Relaxed structures: Ga4TeS3

Biaxial strain was applied to Ga4TeS3 in the (0001) plane. Positive strain is tensile. Indices refer to the conventional cell of the ordered crystal (P3m1). The atoms and the rest of the lattice relaxed, so that the only stress is the imposed one.

Ga4TeS3 (P3m1), relaxed in PBEsol+D3(BJ) (GPAW):
{"group": "P3m1", "cell": {"a": 3.677, "c": 15.321}, "sites": [["Ga", "1b", "1/3", "2/3", 0.1643], ["Ga", "1b", "1/3", "2/3", 0.3231], ["Ga", "1c", "2/3", "1/3", 0.6836], ["Ga", "1c", "2/3", "1/3", 0.8413], ["S", "1b", "1/3", "2/3", 0.9098], ["S", "1c", "2/3", "1/3", 0.0966], ["S", "1c", "2/3", "1/3", 0.3918], ["Te", "1b", "1/3", "2/3", 0.5895]]}

Ga4TeS3 (P3m1), relaxed in vdW-DF2 (VASP):
{"group": "P3m1", "cell": {"a": 3.895, "c": 16.366}, "sites": [["Ga", "1b", "1/3", "2/3", 0.1646], ["Ga", "1b", "1/3", "2/3", 0.3197], ["Ga", "1c", "2/3", "1/3", 0.687], ["Ga", "1c", "2/3", "1/3", 0.8412], ["S", "1b", "1/3", "2/3", 0.9037], ["S", "1c", "2/3", "1/3", 0.103], ["S", "1c", "2/3", "1/3", 0.3824], ["Te", "1b", "1/3", "2/3", 0.5985]]}

Ga4TeS3 (P3m1), relaxed in r2SCAN+rVV10 (VASP):
{"group": "P3m1", "cell": {"a": 3.709, "c": 15.863}, "sites": [["Ga", "1b", "1/3", "2/3", 0.1659], ["Ga", "1b", "1/3", "2/3", 0.3197], ["Ga", "1c", "2/3", "1/3", 0.6871], ["Ga", "1c", "2/3", "1/3", 0.8398], ["S", "1b", "1/3", "2/3", 0.904], ["S", "1c", "2/3", "1/3", 0.1024], ["S", "1c", "2/3", "1/3", 0.3838], ["Te", "1b", "1/3", "2/3", 0.5973]]}

Ga4TeS3 (P3m1), relaxed in HSE06+D3(BJ) (our DFT code):
{"group": "P3m1", "cell": {"a": 3.682, "c": 15.507}, "sites": [["Ga", "1b", "1/3", "2/3", 0.165], ["Ga", "1b", "1/3", "2/3", 0.3224], ["Ga", "1c", "2/3", "1/3", 0.6847], ["Ga", "1c", "2/3", "1/3", 0.8408], ["S", "1b", "1/3", "2/3", 0.906], ["S", "1c", "2/3", "1/3", 0.1004], ["S", "1c", "2/3", "1/3", 0.3877], ["Te", "1b", "1/3", "2/3", 0.5929]]}

Ga4TeS3 (P3m1), relaxed in optB88-vdW (SIESTA):
{"group": "P3m1", "cell": {"a": 3.803, "c": 15.991}, "sites": [["Ga", "1b", "1/3", "2/3", 0.1646], ["Ga", "1b", "1/3", "2/3", 0.3198], ["Ga", "1c", "2/3", "1/3", 0.6865], ["Ga", "1c", "2/3", "1/3", 0.8409], ["S", "1b", "1/3", "2/3", 0.9066], ["S", "1c", "2/3", "1/3", 0.0998], ["S", "1c", "2/3", "1/3", 0.3857], ["Te", "1b", "1/3", "2/3", 0.5961]]}

Ga4TeS3 (P3m1), -0.75% biaxial strain in the (0001) plane, relaxed in r2SCAN+D3(BJ) (our DFT code) (doubtful):
{"group": "P3m1", "cell": {"a": 3.683, "c": 15.939}, "sites": [["Ga", "1b", "1/3", "2/3", 0.1663], ["Ga", "1b", "1/3", "2/3", 0.3193], ["Ga", "1c", "2/3", "1/3", 0.6876], ["Ga", "1c", "2/3", "1/3", 0.8393], ["S", "1b", "1/3", "2/3", 0.9035], ["S", "1c", "2/3", "1/3", 0.1027], ["S", "1c", "2/3", "1/3", 0.3835], ["Te", "1b", "1/3", "2/3", 0.5978]]}

Ga4TeS3 (P3m1), -0.75% biaxial strain in the (0001) plane, relaxed in rVV10 (our DFT code):
{"group": "P3m1", "cell": {"a": 3.762, "c": 15.937}, "sites": [["Ga", "1b", "1/3", "2/3", 0.1647], ["Ga", "1b", "1/3", "2/3", 0.3206], ["Ga", "1c", "2/3", "1/3", 0.6863], ["Ga", "1c", "2/3", "1/3", 0.8412], ["S", "1b", "1/3", "2/3", 0.9064], ["S", "1c", "2/3", "1/3", 0.1002], ["S", "1c", "2/3", "1/3", 0.3861], ["Te", "1b", "1/3", "2/3", 0.5945]]}

Ga4TeS3 (P3m1), -0.75% biaxial strain in the (0001) plane, relaxed in vdW-DF2 (VASP):
{"group": "P3m1", "cell": {"a": 3.866, "c": 16.438}, "sites": [["Ga", "1b", "1/3", "2/3", 0.165], ["Ga", "1b", "1/3", "2/3", 0.3192], ["Ga", "1c", "2/3", "1/3", 0.6874], ["Ga", "1c", "2/3", "1/3", 0.8408], ["S", "1b", "1/3", "2/3", 0.9038], ["S", "1c", "2/3", "1/3", 0.1028], ["S", "1c", "2/3", "1/3", 0.3825], ["Te", "1b", "1/3", "2/3", 0.5984]]}

Ga4TeS3 (P3m1), -0.75% biaxial strain in the (0001) plane, relaxed in r2SCAN+rVV10 (VASP):
{"group": "P3m1", "cell": {"a": 3.681, "c": 15.933}, "sites": [["Ga", "1b", "1/3", "2/3", 0.1658], ["Ga", "1b", "1/3", "2/3", 0.3189], ["Ga", "1c", "2/3", "1/3", 0.6879], ["Ga", "1c", "2/3", "1/3", 0.8399], ["S", "1b", "1/3", "2/3", 0.9045], ["S", "1c", "2/3", "1/3", 0.1018], ["S", "1c", "2/3", "1/3", 0.3836], ["Te", "1b", "1/3", "2/3", 0.5976]]}

Ga4TeS3 (P3m1), -0.75% biaxial strain in the (0001) plane, relaxed in HSE06+D3(BJ) (VASP):
{"group": "P3m1", "cell": {"a": 3.648, "c": 15.787}, "sites": [["Ga", "1b", "1/3", "2/3", 0.1666], ["Ga", "1b", "1/3", "2/3", 0.3214], ["Ga", "1c", "2/3", "1/3", 0.6856], ["Ga", "1c", "2/3", "1/3", 0.8392], ["S", "1b", "1/3", "2/3", 0.9046], ["S", "1c", "2/3", "1/3", 0.1017], ["S", "1c", "2/3", "1/3", 0.3869], ["Te", "1b", "1/3", "2/3", 0.594]]}

Ga4TeS3 (P3m1), -1.5% biaxial strain in the (0001) plane, relaxed in r2SCAN+D3(BJ) (our DFT code) (doubtful):
{"group": "P3m1", "cell": {"a": 3.655, "c": 16.002}, "sites": [["Ga", "1b", "1/3", "2/3", 0.1667], ["Ga", "1b", "1/3", "2/3", 0.319], ["Ga", "1c", "2/3", "1/3", 0.6878], ["Ga", "1c", "2/3", "1/3", 0.8389], ["S", "1b", "1/3", "2/3", 0.9037], ["S", "1c", "2/3", "1/3", 0.1025], ["S", "1c", "2/3", "1/3", 0.3838], ["Te", "1b", "1/3", "2/3", 0.5976]]}

Ga4TeS3 (P3m1), -1.5% biaxial strain in the (0001) plane, relaxed in rVV10 (our DFT code):
{"group": "P3m1", "cell": {"a": 3.733, "c": 16.006}, "sites": [["Ga", "1b", "1/3", "2/3", 0.1651], ["Ga", "1b", "1/3", "2/3", 0.3203], ["Ga", "1c", "2/3", "1/3", 0.6866], ["Ga", "1c", "2/3", "1/3", 0.8407], ["S", "1b", "1/3", "2/3", 0.9065], ["S", "1c", "2/3", "1/3", 0.1001], ["S", "1c", "2/3", "1/3", 0.3863], ["Te", "1b", "1/3", "2/3", 0.5943]]}

Ga4TeS3 (P3m1), -1.5% biaxial strain in the (0001) plane, relaxed in vdW-DF2 (VASP):
{"group": "P3m1", "cell": {"a": 3.837, "c": 16.507}, "sites": [["Ga", "1b", "1/3", "2/3", 0.1654], ["Ga", "1b", "1/3", "2/3", 0.3188], ["Ga", "1c", "2/3", "1/3", 0.6878], ["Ga", "1c", "2/3", "1/3", 0.8405], ["S", "1b", "1/3", "2/3", 0.904], ["S", "1c", "2/3", "1/3", 0.1026], ["S", "1c", "2/3", "1/3", 0.3825], ["Te", "1b", "1/3", "2/3", 0.5984]]}

Ga4TeS3 (P3m1), -1.5% biaxial strain in the (0001) plane, relaxed in r2SCAN+rVV10 (VASP):
{"group": "P3m1", "cell": {"a": 3.653, "c": 16.025}, "sites": [["Ga", "1b", "1/3", "2/3", 0.1664], ["Ga", "1b", "1/3", "2/3", 0.3186], ["Ga", "1c", "2/3", "1/3", 0.6882], ["Ga", "1c", "2/3", "1/3", 0.8392], ["S", "1b", "1/3", "2/3", 0.9043], ["S", "1c", "2/3", "1/3", 0.1019], ["S", "1c", "2/3", "1/3", 0.3838], ["Te", "1b", "1/3", "2/3", 0.5976]]}

Ga4TeS3 (P3m1), -1.5% biaxial strain in the (0001) plane, relaxed in HSE06+D3(BJ) (VASP):
{"group": "P3m1", "cell": {"a": 3.62, "c": 15.601}, "sites": [["Ga", "1b", "1/3", "2/3", 0.1658], ["Ga", "1b", "1/3", "2/3", 0.3221], ["Ga", "1c", "2/3", "1/3", 0.6851], ["Ga", "1c", "2/3", "1/3", 0.84], ["S", "1b", "1/3", "2/3", 0.9066], ["S", "1c", "2/3", "1/3", 0.0997], ["S", "1c", "2/3", "1/3", 0.3889], ["Te", "1b", "1/3", "2/3", 0.5918]]}

Ga4TeS3 (P3m1), -2.25% biaxial strain in the (0001) plane, relaxed in r2SCAN+D3(BJ) (our DFT code) (doubtful):
{"group": "P3m1", "cell": {"a": 3.627, "c": 16.061}, "sites": [["Ga", "1b", "1/3", "2/3", 0.1671], ["Ga", "1b", "1/3", "2/3", 0.3188], ["Ga", "1c", "2/3", "1/3", 0.688], ["Ga", "1c", "2/3", "1/3", 0.8385], ["S", "1b", "1/3", "2/3", 0.9038], ["S", "1c", "2/3", "1/3", 0.1023], ["S", "1c", "2/3", "1/3", 0.3842], ["Te", "1b", "1/3", "2/3", 0.5972]]}

Ga4TeS3 (P3m1), -2.25% biaxial strain in the (0001) plane, relaxed in rVV10 (our DFT code):
{"group": "P3m1", "cell": {"a": 3.705, "c": 16.074}, "sites": [["Ga", "1b", "1/3", "2/3", 0.1656], ["Ga", "1b", "1/3", "2/3", 0.32], ["Ga", "1c", "2/3", "1/3", 0.6869], ["Ga", "1c", "2/3", "1/3", 0.8403], ["S", "1b", "1/3", "2/3", 0.9066], ["S", "1c", "2/3", "1/3", 0.0999], ["S", "1c", "2/3", "1/3", 0.3866], ["Te", "1b", "1/3", "2/3", 0.5942]]}

Ga4TeS3 (P3m1), -2.25% biaxial strain in the (0001) plane, relaxed in PBEsol+D3(BJ) (GPAW):
{"group": "P3m1", "cell": {"a": 3.593, "c": 15.51}, "sites": [["Ga", "1b", "1/3", "2/3", 0.1657], ["Ga", "1b", "1/3", "2/3", 0.3224], ["Ga", "1c", "2/3", "1/3", 0.6847], ["Ga", "1c", "2/3", "1/3", 0.8405], ["S", "1b", "1/3", "2/3", 0.9106], ["S", "1c", "2/3", "1/3", 0.0957], ["S", "1c", "2/3", "1/3", 0.3931], ["Te", "1b", "1/3", "2/3", 0.5873]]}

Ga4TeS3 (P3m1), -2.25% biaxial strain in the (0001) plane, relaxed in vdW-DF2 (VASP):
{"group": "P3m1", "cell": {"a": 3.808, "c": 16.571}, "sites": [["Ga", "1b", "1/3", "2/3", 0.1658], ["Ga", "1b", "1/3", "2/3", 0.3185], ["Ga", "1c", "2/3", "1/3", 0.6881], ["Ga", "1c", "2/3", "1/3", 0.84], ["S", "1b", "1/3", "2/3", 0.904], ["S", "1c", "2/3", "1/3", 0.1025], ["S", "1c", "2/3", "1/3", 0.3828], ["Te", "1b", "1/3", "2/3", 0.5982]]}

Ga4TeS3 (P3m1), -2.25% biaxial strain in the (0001) plane, relaxed in r2SCAN+rVV10 (VASP):
{"group": "P3m1", "cell": {"a": 3.626, "c": 16.095}, "sites": [["Ga", "1b", "1/3", "2/3", 0.1671], ["Ga", "1b", "1/3", "2/3", 0.3185], ["Ga", "1c", "2/3", "1/3", 0.6882], ["Ga", "1c", "2/3", "1/3", 0.8386], ["S", "1b", "1/3", "2/3", 0.9042], ["S", "1c", "2/3", "1/3", 0.102], ["S", "1c", "2/3", "1/3", 0.3843], ["Te", "1b", "1/3", "2/3", 0.5972]]}

Ga4TeS3 (P3m1), -2.25% biaxial strain in the (0001) plane, relaxed in HSE06+D3(BJ) (VASP):
{"group": "P3m1", "cell": {"a": 3.593, "c": 15.697}, "sites": [["Ga", "1b", "1/3", "2/3", 0.1663], ["Ga", "1b", "1/3", "2/3", 0.3216], ["Ga", "1c", "2/3", "1/3", 0.6856], ["Ga", "1c", "2/3", "1/3", 0.8395], ["S", "1b", "1/3", "2/3", 0.9066], ["S", "1c", "2/3", "1/3", 0.0996], ["S", "1c", "2/3", "1/3", 0.3889], ["Te", "1b", "1/3", "2/3", 0.5919]]}

Ga4TeS3 (P3m1), -2.25% biaxial strain in the (0001) plane, relaxed in optB88-vdW (SIESTA):
{"group": "P3m1", "cell": {"a": 3.717, "c": 16.2}, "sites": [["Ga", "1b", "1/3", "2/3", 0.1661], ["Ga", "1b", "1/3", "2/3", 0.3191], ["Ga", "1c", "2/3", "1/3", 0.6873], ["Ga", "1c", "2/3", "1/3", 0.8395], ["S", "1b", "1/3", "2/3", 0.9067], ["S", "1c", "2/3", "1/3", 0.0996], ["S", "1c", "2/3", "1/3", 0.3864], ["Te", "1b", "1/3", "2/3", 0.5954]]}

Ga4TeS3 (P3m1), -2.25% biaxial strain in the (0001) plane, other dimensions held, relaxed in r2SCAN+D3(BJ) (our DFT code):
{"group": "P3m1", "cell": {"a": 3.627, "c": 15.873}, "sites": [["Ga", "1b", "1/3", "2/3", 0.1663], ["Ga", "1b", "1/3", "2/3", 0.3195], ["Ga", "1c", "2/3", "1/3", 0.6874], ["Ga", "1c", "2/3", "1/3", 0.8394], ["S", "1b", "1/3", "2/3", 0.9052], ["S", "1c", "2/3", "1/3", 0.101], ["S", "1c", "2/3", "1/3", 0.3855], ["Te", "1b", "1/3", "2/3", 0.5958]]}

Ga4TeS3 (P3m1), -2.25% biaxial strain in the (0001) plane, other dimensions held, relaxed in rVV10 (our DFT code):
{"group": "P3m1", "cell": {"a": 3.705, "c": 15.866}, "sites": [["Ga", "1b", "1/3", "2/3", 0.1647], ["Ga", "1b", "1/3", "2/3", 0.3207], ["Ga", "1c", "2/3", "1/3", 0.6863], ["Ga", "1c", "2/3", "1/3", 0.8412], ["S", "1b", "1/3", "2/3", 0.9081], ["S", "1c", "2/3", "1/3", 0.0985], ["S", "1c", "2/3", "1/3", 0.3879], ["Te", "1b", "1/3", "2/3", 0.5926]]}

Ga4TeS3 (P3m1), -2.25% biaxial strain in the (0001) plane, other dimensions held, relaxed in vdW-DF2 (VASP):
{"group": "P3m1", "cell": {"a": 3.808, "c": 16.366}, "sites": [["Ga", "1b", "1/3", "2/3", 0.1651], ["Ga", "1b", "1/3", "2/3", 0.3194], ["Ga", "1c", "2/3", "1/3", 0.6873], ["Ga", "1c", "2/3", "1/3", 0.8407], ["S", "1b", "1/3", "2/3", 0.9054], ["S", "1c", "2/3", "1/3", 0.1013], ["S", "1c", "2/3", "1/3", 0.3842], ["Te", "1b", "1/3", "2/3", 0.5966]]}

Ga4TeS3 (P3m1), -2.25% biaxial strain in the (0001) plane, other dimensions held, relaxed in r2SCAN+rVV10 (VASP):
{"group": "P3m1", "cell": {"a": 3.626, "c": 15.864}, "sites": [["Ga", "1b", "1/3", "2/3", 0.1658], ["Ga", "1b", "1/3", "2/3", 0.3192], ["Ga", "1c", "2/3", "1/3", 0.6877], ["Ga", "1c", "2/3", "1/3", 0.8398], ["S", "1b", "1/3", "2/3", 0.9061], ["S", "1c", "2/3", "1/3", 0.1001], ["S", "1c", "2/3", "1/3", 0.3857], ["Te", "1b", "1/3", "2/3", 0.5955]]}

Ga4TeS3 (P3m1), -2.25% biaxial strain in the (0001) plane, other dimensions held, relaxed in HSE06+D3(BJ) (VASP):
{"group": "P3m1", "cell": {"a": 3.593, "c": 15.456}, "sites": [["Ga", "1b", "1/3", "2/3", 0.1653], ["Ga", "1b", "1/3", "2/3", 0.3225], ["Ga", "1c", "2/3", "1/3", 0.6847], ["Ga", "1c", "2/3", "1/3", 0.8405], ["S", "1b", "1/3", "2/3", 0.9084], ["S", "1c", "2/3", "1/3", 0.098], ["S", "1c", "2/3", "1/3", 0.3906], ["Te", "1b", "1/3", "2/3", 0.59]]}
